Mn3Pb (Pm-3m)

This crystal was built from Mn3Ge (Pm-3m) by replacing Ge by Pb.

Structure relaxed by r2SCAN in the program VASP. Relaxed separately: PBEsol (VASP) and the machine-learned potential PET-OMat-S.

Computing times, on virtual CPUs of a shared Intel Xeon server
Method | k-points | One run
r2SCAN (VASP) | 11×11×11 | not given
r2SCAN (GPAW) | 11×11×11 | 3.2 min on 8 CPUs
PBEsol (VASP) | 11×11×11 | not given
r2SCAN+rVV10 (VASP) | 11×11×11 | not given
TM (VASP) | 11×11×11 | not given
PET-OMat-S | n/a | under 1 s on 1 CPU
PBEsol+DMFT (w2dynamics) | 16×16×16 | not given
One run is the wall time to compute the 4-atom cell from scratch, at fixed geometry with those k-points, plus any analysis of its bands, orbitals and charges, which differs between methods. DMFT's k-points and times are for primitive cells, which can have fewer atoms, and one run covers its bands and all the iterations of its loop.

r2SCAN tends to overstate a metal's moments. The formation energy's elemental references include antiferromagnetic fcc Mn. Bulk Mn3Pb was computed with parallel spins. At its relaxed geometry under PBEsol, the lower of two antiparallel starts ends about 60 meV per magnetic atom lower, so the moment, gap and stability given are not the ground state's. That test may not hold for r2SCAN, which finds much larger moments.

The crystal is cubic (Pm-3m). Its primitive cell in JSON:
{"lattice_angstrom": [[4.178, 0.0, 0.0], [0.0, 4.178, 0.0], [0.0, 0.0, 4.178]], "species": ["Mn", "Mn", "Mn", "Pb"], "fractional": [[0.0, 0.5, 0.5], [0.5, 0.0, 0.5], [0.5, 0.5, 0.0], [0.0, 0.0, 0.0]]}

At 0 K, PBEsol finds no imaginary vibration at the zone centre. In r2SCAN it is unstable against its elements.

Property | Method and value
Formation energy (eV/atom) | r2SCAN gives 0.172, PBEsol gives 0.508, PET-OMat-S gives 0.436
Spin moment per atom (μB) | r2SCAN gives 3.01, PBEsol gives 1.82
Volume per atom (Å³) | r2SCAN gives 18.23, PBEsol gives 14.44, PET-OMat-S gives 16.73
Bulk modulus (GPa) | r2SCAN gives 65, PBEsol gives 106, PET-OMat-S gives 37

It has no band gap in r2SCAN, and the states at the Fermi level are mainly Mn d. RPA@PBEsol in the program VASP has no result, as its orbitals don't keep the cell's spin state. Dynamical mean-field theory (PBEsol+DMFT in w2dynamics; U = 6 eV and J = 0.76 eV on Mn d) describes the paramagnet at 600 K. Such results depend on U and J. The paramagnet is a bad metal, in which d electrons of Mn scatter too strongly to form quasiparticles, so it has no mass enhancement. It has unscreened d moments of up to 3.7 μB.